Relaxed structures: GaAlN2

The amount of Si in GaAlN2 was varied, by putting it in place of one N atom in cells of 32, 16 and 8 atoms. In each cell the atoms and the lattice relaxed.

Si substituting for N in GaAlN2 (P-4m2), 6.25% Si, spin-polarized, relaxed in PBE (VASP):
{"group": "Fmm2", "cell": {"a": 12.825, "b": 12.908, "c": 9.112}, "sites": [["Al", "8d", 0.1221, 0, 0.3743], ["Al", "8d", 0.1438, 0, 0.849], ["Al", "16e", 0.126, 0.2482, 0.8787], ["Ga", "8c", 0, 0.1222, 0.6241], ["Ga", "8c", 0, 0.1418, 0.144], ["Ga", "16e", 0.2465, 0.1271, 0.1211], ["N", "4a", 0, 0, 0.4941], ["N", "8b", 0.25, 0.25, 0.4946], ["N", "8c", 0, 0.2439, 0.4954], ["N", "8d", 0.2471, 0, 0.4933], ["N", "16e", 0.1284, 0.1279, 0.7489], ["N", "16e", 0.1292, 0.1286, 0.2645], ["Si", "4a", 0, 0, 0.0039]]}

Si substituting for N in GaAlN2 (P-4m2), 12.5% Si, spin-polarized, relaxed in PBE (VASP):
16
Lattice="4.6372 4.6412 -0.0301 -4.6372 -0.0301 4.6412 4.6372 -0.0301 4.6412" pbc="T T T"
Si 1.181 1.153 1.153
N 3.418 3.463 1.152
N -1.219 1.124 3.483
N 3.418 1.152 3.463
N 1.228 3.458 3.458
N 5.855 3.458 3.458
Ga 0.007 -0.025 4.646
Al 2.311 2.288 4.629
N 1.222 1.123 5.794
N 3.418 3.453 5.765
Ga 0.007 2.271 6.942
Al 2.311 -0.042 6.959
Ga 4.514 2.38 7.052
Al 2.456 4.461 7.067
Al 2.456 2.395 9.132
Ga 4.514 4.476 9.147

Si substituting for N in GaAlN2 (P-4m2), 25% Si, relaxed in PBE (VASP):
8
Lattice="0 -0.1404 4.7765 0 -4.7765 0.1404 4.8143 2.4585 -2.4585" pbc="T T T"
N 3.559 1.229 -1.229
Al 2.54 -2.223 -0.095
Ga 4.649 0.133 0.133
N 3.559 -1.229 1.229
Si 1.278 -3.617 1.299
Ga 4.649 2.185 2.185
Al 2.54 -0.235 2.553
N 1.298 -1.299 3.617
